Relaxed structures: Ba3MnSb2O6

Films of Ba3MnSb2O6 with (10-10) faces were cut to different thicknesses. Each has the bulk's composition, and bare surfaces. Indices refer to the conventional cell of the ordered crystal (P-3m1). The in-plane lattice was held at the bulk's, and all atoms relaxed.

Ba3MnSb2O6 (P-3m1), spin-polarized, relaxed in r2SCAN:
{"group": "P-3m1", "cell": {"a": 5.868, "c": 7.009}, "sites": [["Ba", "1a", 0, 0, 0], ["Ba", "2d", "1/3", "2/3", 0.3579], ["Mn", "1b", 0, 0, 0.5], ["O", "6i", 0.1713, 0.3427, 0.6821], ["Sb", "2d", "1/3", "2/3", 0.8509]]}

The (10-10) surface of Ba3MnSb2O6 (P-3m1), 5.0 Å film, spin-polarized, relaxed in PBEsol:
12
Lattice="5.7848 0 0 0 6.9154 0 0 0 16.3725" pbc="T T F"
Sb 0.26 5.474 6.139
Ba 0.154 2.303 6.664
O 2.684 2.286 6.789
O 4.522 4.984 7.293
O 1.444 4.671 7.565
Ba 2.892 0 8.186
Mn 2.892 3.458 8.186
O 4.341 2.245 8.807
O 1.263 1.931 9.079
O 3.101 4.629 9.583
Ba 5.631 4.613 9.709
Sb 5.525 1.442 10.234

The (10-10) surface of Ba3MnSb2O6 (P-3m1), 5.0 Å film, spin-polarized, relaxed in r2SCAN:
12
Lattice="5.8678 0 0 0 7.0084 0 0 0 16.3725" pbc="T T F"
Sb 0.309 5.548 6.127
Ba 0.192 2.326 6.64
O 2.695 2.294 6.793
O 4.63 5.116 7.233
O 1.448 4.711 7.552
Ba 2.934 0 8.186
Mn 2.934 3.504 8.186
O 4.42 2.297 8.821
O 1.238 1.893 9.139
O 3.172 4.714 9.58
Ba 5.676 4.683 9.733
Sb 5.558 1.461 10.245

The (10-10) surface of Ba3MnSb2O6 (P-3m1), 10.0 Å film, spin-polarized, relaxed in PBEsol:
24
Lattice="5.7848 0 0 0 6.9154 0 0 0 21.3821" pbc="T T F"
Ba 0.089 2.082 6.138
Sb 0.067 5.31 6.179
O 2.463 1.611 6.41
O 4.368 4.346 7.166
O 1.416 4.393 7.4
Mn 2.915 2.986 7.666
Ba 3.014 6.55 7.84
O 4.703 1.844 8.492
O 1.75 2.015 9.314
Ba -0.001 4.217 9.63
Sb 0.167 0.907 9.698
O 3.241 4.998 10.097
O 5.436 1.917 11.285
Sb 2.725 6.008 11.684
Ba 2.893 2.698 11.752
O 1.142 4.9 12.068
O 3.974 5.071 12.89
Ba 5.664 0.365 13.542
Mn 5.762 3.93 13.716
O 1.476 2.523 13.983
O 4.309 2.57 14.216
O 0.43 5.304 14.972
Sb 2.826 1.605 15.203
Ba 2.804 4.833 15.244

The (10-10) surface of Ba3MnSb2O6 (P-3m1), 10.0 Å film, spin-polarized, relaxed in r2SCAN:
24
Lattice="5.8678 0 0 0 7.0084 0 0 0 21.3821" pbc="T T F"
Ba 0.057 2.08 6.085
Sb 0.029 5.339 6.117
O 2.443 1.637 6.377
O 4.425 4.418 7.136
O 1.389 4.521 7.374
Mn 2.911 3.062 7.627
Ba 3.038 6.657 7.787
O 4.776 1.863 8.512
O 1.729 2.074 9.32
Ba 5.852 4.295 9.628
Sb 0.166 0.961 9.701
O 3.276 5.08 10.081
O 5.525 1.928 11.301
Sb 2.768 6.047 11.681
Ba 2.95 2.713 11.755
O 1.205 4.935 12.062
O 4.026 5.146 12.87
Ba 5.763 0.351 13.595
Mn 0.022 3.946 13.755
O 1.545 2.487 14.008
O 4.377 2.59 14.246
O 0.491 5.371 15.005
Sb 2.905 1.669 15.266
Ba 2.876 4.928 15.297

The (10-10) surface of Ba3MnSb2O6 (P-3m1), 15.0 Å film, spin-polarized, relaxed in PBEsol:
36
Lattice="5.7848 0 0 0 6.9154 0 0 0 26.3917" pbc="T T F"
Sb 0.009 5.663 6.349
Ba 0.009 2.499 6.649
O 2.89 2.336 6.733
O 1.412 4.76 7.503
O 4.385 4.764 7.497
Ba 2.897 0.03 8.06
Mn 2.897 3.467 8.111
O 1.405 2.214 9.018
O 4.381 2.219 9.01
Sb 0 1.015 9.871
Ba 0.002 4.446 9.885
O 2.898 4.588 9.873
O 5.781 2.162 11.514
Ba 2.892 2.456 11.537
Sb 2.893 5.891 11.479
O 1.453 4.664 12.342
O 4.332 4.664 12.347
Ba 0 0 13.196
Mn 0 3.458 13.196
O 1.453 2.252 14.045
O 4.331 2.252 14.05
Sb 2.892 1.025 14.912
Ba 2.892 4.459 14.855
O 0.004 4.753 14.877
O 2.886 2.327 16.518
Ba 5.783 2.47 16.507
Sb 0 5.901 16.521
O 1.404 4.696 17.381
O 4.38 4.701 17.374
Mn 2.888 3.449 18.28
Ba 2.888 6.885 18.332
O 1.4 2.152 18.895
O 4.373 2.156 18.889
Ba 5.776 4.416 19.743
O 2.895 4.579 19.658
Sb 5.776 1.252 20.043

The (10-10) surface of Ba3MnSb2O6 (P-3m1), 15.0 Å film, spin-polarized, relaxed in r2SCAN:
36
Lattice="5.8678 0 0 0 7.0084 0 0 0 26.3917" pbc="T T F"
Sb 0 5.736 6.242
Ba 5.867 2.473 6.409
O 2.935 2.097 6.485
O 1.385 4.785 7.338
O 4.484 4.785 7.339
Mn 2.934 3.471 7.846
Ba 2.935 0.034 7.852
O 1.403 2.15 8.988
O 4.466 2.148 8.988
Ba 0 4.476 9.704
Sb 0.001 1.057 9.833
O 2.934 4.707 9.859
Ba 2.934 2.505 11.447
Sb 2.934 5.897 11.436
O 0 2.18 11.484
O 1.505 4.799 12.329
O 4.362 4.798 12.331
Ba 0 0 13.196
Mn 0 3.504 13.196
O 1.506 2.21 14.061
O 4.363 2.21 14.063
Ba 2.934 4.503 14.945
O 0 4.828 14.908
Sb 2.934 1.112 14.955
O 2.934 2.301 16.533
Sb 5.867 5.952 16.559
Ba 0 2.533 16.687
O 1.402 4.86 17.404
O 4.465 4.859 17.403
Mn 2.934 3.537 18.546
Ba 2.933 6.974 18.54
O 1.384 2.223 19.053
O 4.483 2.223 19.054
O 2.933 4.912 19.907
Ba 0.001 4.535 19.983
Sb 0 1.272 20.15
